Relaxed structures: CdSe

Shear strain was applied to CdSe between [0001] and [11-20]. The strain is the decrease of the right angle between them, in hundredths of a radian. Only the atoms relaxed in the strained cells.

CdSe (P63mc), relaxed in LAK (VASP):
{"group": "P6_3mc", "cell": {"a": 4.416, "c": 7.222}, "sites": [["Cd", "2b", "1/3", "2/3", 0.001], ["Se", "2b", "1/3", "2/3", 0.3758]]}

CdSe (P63mc), +2.25% shear strain between [0001] and [11-20], relaxed in HSE06 (our DFT code):
{"group": "Cc", "cell": {"a": 4.348, "b": 7.53, "c": 7.088, "beta": 91.29}, "sites": [["Cd", "4a", 0.4981, 0.1667, 0.4996], ["Se", "4a", 0.0019, 0.3334, 0.6236]]}

CdSe (P63mc), +2.25% shear strain between [0001] and [11-20], relaxed in PBEsol (our DFT code):
{"group": "Cc", "cell": {"a": 4.302, "b": 7.451, "c": 7.022, "beta": 91.29}, "sites": [["Cd", "4a", 0.498, 0.1668, 0.4994], ["Se", "4a", 0.002, 0.3334, 0.6238]]}

CdSe (P63mc), +2.25% shear strain between [0001] and [11-20], relaxed in r2SCAN (our DFT code):
{"group": "Cc", "cell": {"a": 4.34, "b": 7.517, "c": 7.079, "beta": 91.29}, "sites": [["Cd", "4a", 0.498, 0.1668, 0.4995], ["Se", "4a", 0.002, 0.3335, 0.6237]]}

CdSe (P63mc), +2.25% shear strain between [0001] and [11-20], relaxed in LAK (VASP):
{"group": "Cc", "cell": {"a": 4.416, "b": 7.648, "c": 7.223, "beta": 91.29}, "sites": [["Cd", "4a", 0.4982, 0.1669, 0.499], ["Se", "4a", 0.0018, 0.3336, 0.6242]]}

CdSe (P63mc), +4.5% shear strain between [0001] and [11-20], relaxed in HSE06 (our DFT code):
{"group": "Cc", "cell": {"a": 4.349, "b": 7.53, "c": 7.09, "beta": 92.58}, "sites": [["Cd", "4a", 0.4962, 0.1669, 0.4995], ["Se", "4a", 0.0038, 0.3336, 0.6237]]}

CdSe (P63mc), +4.5% shear strain between [0001] and [11-20], relaxed in PBEsol (our DFT code):
{"group": "Cc", "cell": {"a": 4.303, "b": 7.451, "c": 7.023, "beta": 92.58}, "sites": [["Cd", "4a", 0.496, 0.1671, 0.4994], ["Se", "4a", 0.004, 0.3338, 0.6238]]}

CdSe (P63mc), +4.5% shear strain between [0001] and [11-20], relaxed in r2SCAN (our DFT code):
{"group": "Cc", "cell": {"a": 4.341, "b": 7.517, "c": 7.08, "beta": 92.58}, "sites": [["Cd", "4a", 0.496, 0.1671, 0.4995], ["Se", "4a", 0.004, 0.3338, 0.6237]]}

CdSe (P63mc), +4.5% shear strain between [0001] and [11-20], relaxed in LAK (VASP):
{"group": "Cc", "cell": {"a": 4.416, "b": 7.648, "c": 7.224, "beta": 92.58}, "sites": [["Cd", "4a", 0.4963, 0.1676, 0.499], ["Se", "4a", 0.0037, 0.3342, 0.6242]]}

CdSe (P63mc), +6.75% shear strain between [0001] and [11-20], relaxed in HSE06 (our DFT code):
{"group": "Cc", "cell": {"a": 4.35, "b": 7.53, "c": 7.092, "beta": 93.87}, "sites": [["Cd", "4a", 0.4942, 0.1672, 0.4994], ["Se", "4a", 0.0058, 0.334, 0.6238]]}

CdSe (P63mc), +6.75% shear strain between [0001] and [11-20], relaxed in PBEsol (our DFT code):
{"group": "Cc", "cell": {"a": 4.304, "b": 7.451, "c": 7.026, "beta": 93.87}, "sites": [["Cd", "4a", 0.494, 0.1676, 0.4993], ["Se", "4a", 0.006, 0.3343, 0.6239]]}

CdSe (P63mc), +6.75% shear strain between [0001] and [11-20], relaxed in r2SCAN (our DFT code):
{"group": "Cc", "cell": {"a": 4.342, "b": 7.517, "c": 7.082, "beta": 93.87}, "sites": [["Cd", "4a", 0.494, 0.1676, 0.4994], ["Se", "4a", 0.006, 0.3344, 0.6238]]}

CdSe (P63mc), +6.75% shear strain between [0001] and [11-20], relaxed in LAK (VASP):
{"group": "Cc", "cell": {"a": 4.418, "b": 7.648, "c": 7.227, "beta": 93.87}, "sites": [["Cd", "4a", 0.4943, 0.1684, 0.4988], ["Se", "4a", 0.0057, 0.335, 0.6244]]}
